CaInBr3 (Pnma)

This crystal was modelled from MgInBr3 (Pnma) by replacing Mg by Ca.

VASP relaxed the cell in r2SCAN, with PBE PAW potentials (Ca_sv, Br, In_d), a 450 eV cutoff, Gaussian smearing of 0.02 eV. That geometry also served for the hybrid HSE06@PBE (GPAW). A copy was also relaxed with PBEsol (VASP) and the machine-learned potential MACE-MPA-0.

Computing times, on virtual CPUs of a shared Intel Xeon server
Method | k-points | One run
r2SCAN (VASP) | 2×5×2 | not given
r2SCAN (GPAW) | 2×5×2 | 1.7 h on 8 CPUs
PBEsol (VASP) | 2×5×2 | not given
r2SCAN+rVV10 (VASP) | 2×5×2 | not given
HSE06@PBE (GPAW) | 1×3×1 | 70 s on 6 CPUs
MACE-MPA-0 | n/a | under 1 s on 1 CPU
One run is the wall time to compute the 20-atom cell from scratch, at fixed geometry with those k-points, plus any analysis of its bands, orbitals and charges, which differs between methods.

The formation energy's elemental references include the Br2 molecule.

Orthorhombic, Pnma (No. 62), with a = 10.009 Å, b = 4.290 Å, c = 15.714 Å
Ca 4c (0.1697, 1/4, 0.4475)
Br 4c (0.0133, 1/4, 0.6054), 4c (0.1614, 1/4, 0.0056), 4c (0.2972, 1/4, 0.2860)
In 4c (0.0136, 3/4, 0.1744)

Ca has 6 Br at 2.84 to 2.94 Å; In has 8 Br at 3.11 to 3.97 Å.

At 0 K, local-orbital LDA in the program CP2K finds no imaginary vibration at the zone centre.

Band gap (eV): r2SCAN gives 2.84, HSE06@PBE gives 3.20, PBEsol gives 2.23
Formation energy (eV/atom): r2SCAN gives −1.804, PBEsol gives −1.601, MACE-MPA-0 gives −1.663
Volume per atom (Å³): r2SCAN gives 33.74, PBEsol gives 31.56, MACE-MPA-0 gives 36.59
Bulk modulus (GPa): MACE-MPA-0 gives 9
Harmonic-mean electron mass (m_e): r2SCAN gives 0.648, PBEsol gives 0.570
Harmonic-mean hole mass (m_e): r2SCAN gives 1.15, PBEsol gives 0.98
Highest TO phonon at Γ (cm⁻¹): MACE-MPA-0 gives 222

In r2SCAN the gap is indirect; the valence edge is mainly Br p and In s; the conduction edge is mainly In p.